Crystal record: LaYAuZn (F-43m)

This crystal was modelled from LaYAgZn (F-43m) by replacing Ag by Au.

Method
The geometry is from PBEsol (our DFT code, 420 eV cutoff) under symmetry constraints. Values from the hybrid HSE06 (our DFT code) follow a separate relaxation.

Computing times, on virtual CPUs of a shared AMD EPYC server
Method | k-points | One run
PBEsol (our DFT code) | 8×8×8 | 16 s on 1 CPU
r2SCAN (our DFT code) | 8×8×8 | 33 s on 1 CPU
HSE06 (our DFT code) | 7×7×7 | 31 s on 4 CPUs
One run is the wall time to compute the 4-atom cell from scratch, at fixed geometry with those k-points, plus any analysis of its bands, orbitals and charges, which differs between methods.

The plasma energy is the unscreened one, from the bands' slopes on the Fermi surface, which was sampled on a fine grid of its own, and not on the k-mesh. It is not the plasmon's energy, which is shifted by transitions between bands. Among metals that have been measured, Drude fits to optical data mostly come within 10% of such values for simple and noble metals. They are up to about 40% lower for transition metals and their compounds, and lower still for strongly correlated ones. Spin-orbit coupling can matter with Au: in tests on metals with 5d elements, it lowered the plasma energy by 5% typically and 17% at most. The product ρλ of resistivity and mean free path follows from the Fermi surface alone, which was sampled on a fine grid of its own, and not on the k-mesh. It assumes one mean free path λ for all electrons, and gives neither ρ nor λ by itself. The smaller it is, the less resistivity a thin film's or wire's surfaces add. As a guide to real films it is rough: among metals that have been measured, fits to resistivity against thickness match it for some, and are larger for most, at times tenfold. Spin-orbit coupling can matter with Au: in tests on W and Pt, it raised ρλ by 10 to 25%. HSE06 tends to make a metal's bands too wide and its moments too large, so a GGA is often nearer to measurement.

Properties
Formation energy (eV/atom): PBEsol gives −0.522, HSE06 gives −0.570
Volume per atom (Å³): PBEsol gives 24.01, HSE06 gives 25.24
Drude plasma energy (mean over directions), in eV: PBEsol gives 4.22
Resistivity times mean free path, ρλ (mean over directions), in 10⁻¹⁶ Ω m²: PBEsol gives 14.0

It has no band gap in PBEsol, and the states at the Fermi level are mainly La d and Y d. It has none in HSE06 either.

Stability
At 0 K, PBEsol finds an imaginary vibration in a supercell of 32 atoms, which may only come from too few k-points, though SOGGA in the program VASP finds no imaginary vibration at the zone centre.

Structure
data_LaYAuZn
_symmetry_space_group_name_H-M 'F-43m'
_symmetry_Int_Tables_number 216
_cell_length_a 7.269
_cell_length_b 7.269
_cell_length_c 7.269
_cell_angle_alpha 90
_cell_angle_beta 90
_cell_angle_gamma 90
loop_
_atom_site_label
_atom_site_fract_x
_atom_site_fract_y
_atom_site_fract_z
Zn1 0.25 0.25 0.75
Y1 0 0 0.5
Au1 0.25 0.25 0.25
La1 0 0 0